CaZnGa6 (P4/mmm)

This crystal was modelled from MgZnGa6 (P4/mmm) by replacing Mg by Ca.

How was it computed?
Structure relaxed by r2SCAN in a DFT program. Relaxed separately: the hybrid HSE06, PBEsol and the machine-learned potential PET-OMat-S.

Computing times, on virtual CPUs of a shared Intel Xeon server
Method | k-points | One run
r2SCAN | 10×10×5 | 1.7 min on 1 CPU
PBEsol | 10×10×5 | 72 s on 1 CPU
r2SCAN+D3(BJ) | 10×10×5 | 3.5 min on 2 CPUs
HSE06 | 8×8×4 | 1.7 min on 6 CPUs
PET-OMat-S | n/a | under 1 s on 1 CPU
One run is the wall time to compute the 8-atom cell from scratch, at fixed geometry with those k-points, plus any analysis of its bands, orbitals and charges, which differs between methods.

The cell's proportions changed by 29% as it relaxed. A machine-learned potential finds that this structure, once disturbed, distorts and gains at least 8 meV per atom. HSE06 tends to make a metal's bands too wide and its moments too large, so a GGA is often nearer to measurement. The density of states is a broadened average over interpolated bands, and can be 20% or more from the value at the Fermi level itself.

What does the calculation predict?
Property | Method and value
Formation energy (eV/atom) | r2SCAN gives −0.081, HSE06 gives −0.103, PBEsol gives −0.144, PET-OMat-S gives −0.134
Volume per atom (Å³) | r2SCAN gives 18.65, HSE06 gives 19.35, PBEsol gives 18.30, PET-OMat-S gives 19.61
Bulk modulus (GPa) | PBEsol gives 54
Density of states at E_F (states/eV per atom) | r2SCAN gives 0.30, HSE06 gives 0.25, PBEsol gives 0.33
Highest phonon at Γ (cm⁻¹) | r2SCAN gives 209, HSE06 gives 206, PBEsol gives 210, PET-OMat-S gives 194

It has no band gap in r2SCAN, and the states at the Fermi level are mainly Ga p. It has none in HSE06 either.

What is known of its stability?
At 0 K, r2SCAN finds it unstable, with imaginary vibration at the zone centre (down to 63i cm⁻¹).

Where are the atoms?
The crystal is tetragonal (P4/mmm). Its primitive cell in extended XYZ format, in Å:
8
Lattice="4.516 0 0 0 4.516 0 0 0 7.3141" pbc="T T T"
Ca 0 0 0
Zn 0 0 3.657
Ga 2.258 2.258 0
Ga 2.258 2.258 3.657
Ga 0 2.258 2.102
Ga 0 2.258 5.212
Ga 2.258 0 2.102
Ga 2.258 0 5.212